Computed properties of BaSiGe (P2/m)

This crystal was built from BaSi2 (P-3m1) by making a 1 + 1 superlattice of Si and Ge (11-20) planes.

Method
Structure relaxed by r2SCAN in the program VASP. Also run on that structure: the hybrid HSE06 (VASP). Relaxed separately: PBEsol (GPAW) and the machine-learned potential SevenNet-l3i5.

Computing times, on virtual CPUs of a shared Intel Xeon server
Method | k-points | One run
r2SCAN (VASP) | 10×8×6 | not given
PBEsol (GPAW) | 10×8×6 | 2.3 min on 2 CPUs
MS-B86bl (VASP) | 10×8×6 | not given
MS2 (VASP) | 10×8×6 | not given
HSE06 (VASP) | 10×8×6 | not given
SevenNet-l3i5 | n/a | under 1 s on 1 CPU
One run is the wall time to compute the 6-atom cell from scratch, at fixed geometry with those k-points, plus any analysis of its bands, orbitals and charges, which differs between methods. HSE06 (VASP) takes its exact exchange from every second k-point along each axis.

Optical values are for the mean permittivity over polarisations, from direct transitions, broadened by 0.1 eV or more, and lack excitons, local fields and phonons. They have a k-mesh of their own (16×14×10), which can leave them a few per cent off. Free electrons have Gaussian fillings of 0.2 eV here, and an assumed damping of 0.1 eV. In tests on known metals, the reflectance of orange or red light was typically 5 points off, but up to 30 in coloured ones such as copper and gold. In tests on known crystals, the index and extinction at 193 nm were typically 0.1 off, and at times 0.6. HSE06 tends to make a metal's bands too wide and its moments too large, so a GGA is often nearer to measurement. The density of states is a broadened average over interpolated bands, and can be 20% or more from the value at the Fermi level itself.

Structure
The crystal is monoclinic, P2/m (No. 10), with a = 5.395 Å, b = 4.139 Å, c = 7.188 Å, β = 90.0°. Its sites are Ge 2m (0.419, 0, 0.328); Si 2n (0.574, 1/2, 0.161); Ba 1a (0, 0, 0), 1f (0, 1/2, 1/2).

Properties
Property | r2SCAN | HSE06 | PBEsol | SevenNet-l3i5
Formation energy (eV/atom) | −0.501 | n/a | −0.472 | −0.443
Volume per atom (Å³) | 26.75 | n/a | 26.02 | 27.52
Reflectance at 589 nm (%) | 46.0 | n/a | 47.1 | n/a
Refractive index at 589 nm | 3.75 | n/a | 3.54 | n/a
Extinction coefficient at 193 nm | 2.23 | n/a | 2.12 | n/a
Bulk modulus (GPa) | n/a | n/a | 51 | 41
Density of states within 0.4 eV of E_F (states/eV per atom) | 0.20 | 0.15 | 0.28 | n/a
Shear modulus (GPa) | n/a | n/a | 33 | 13
Debye temperature from elasticity (K) | n/a | n/a | 286 | 185

It has no band gap in r2SCAN. It has none in HSE06 either.

Stability
At 0 K, PBEsol finds no imaginary vibration at the zone centre.